Relaxed structures: RuCuAl4

One point defect at a time was put into RuCuAl4: Al vacancy; Ru-on-Cu antisite; Cu-on-Ru antisite. The perfect cell has 24 atoms. Its lattice was held, and the atoms relaxed.

A neutral Al vacancy in RuCuAl4 (I422), 24-atom cell, relaxed in PBEsol (VASP):
23
Lattice="0 -5.9431 -5.1201 0 -5.9431 5.1201 -5.9431 0 -5.1201" pbc="T T T"
Cu -5.939 -5.945 -10.2
Al -4.115 -4.855 -6.545
Al -4.911 -7.882 -6.414
Ru -2.913 -8.803 -5.143
Ru -2.938 -3.038 -5.135
Al -0.96 -7.955 -3.84
Al -4.08 -7.078 -3.847
Al -1.837 -4.834 -3.833
Al -4.858 -4.056 -3.84
Al -4 -0.979 -3.822
Cu -2.969 -8.918 -2.6
Cu -2.966 -2.963 -2.575
Ru -5.877 -5.977 -2.545
Ru -0.111 -6.002 -2.537
Al -1.042 -10.002 -1.324
Al -1.032 -4.003 -1.266
Al -1.909 -1.02 -1.327
Al -4.855 -7.872 -1.237
Al -1.952 -7.006 -1.233
Al -4.059 -4.799 -1.135
Cu -0.009 -5.949 0.015
Al -1.078 -7.836 1.28
Al -1.993 -4.915 1.262

A neutral Ru-on-Cu antisite in RuCuAl4 (I422), 24-atom cell, relaxed in PBEsol (VASP):
{"group": "I422", "cell": {"a": 8.405, "c": 10.24}, "sites": [["Al", "16k", 0.0727, 0.2513, 0.373], ["Al", "16k", 0.077, 0.2486, 0.8769], ["Cu", "2b", 0, 0, 0.5], ["Cu", "4d", 0, 0.5, 0.25], ["Ru", "2a", 0, 0, 0], ["Ru", "4c", 0, 0.5, 0], ["Ru", "4e", 0, 0, 0.2574]]}

A neutral Cu-on-Ru antisite in RuCuAl4 (I422), 24-atom cell, relaxed in PBEsol (VASP):
{"group": "I422", "cell": {"a": 8.405, "c": 10.24}, "sites": [["Al", "16k", 0.0782, 0.2532, 0.6256], ["Al", "16k", 0.0822, 0.2485, 0.1255], ["Cu", "2b", 0, 0, 0.5], ["Cu", "4c", 0, 0.5, 0], ["Cu", "4e", 0, 0, 0.258], ["Ru", "2a", 0, 0, 0], ["Ru", "4d", 0, 0.5, 0.25]]}
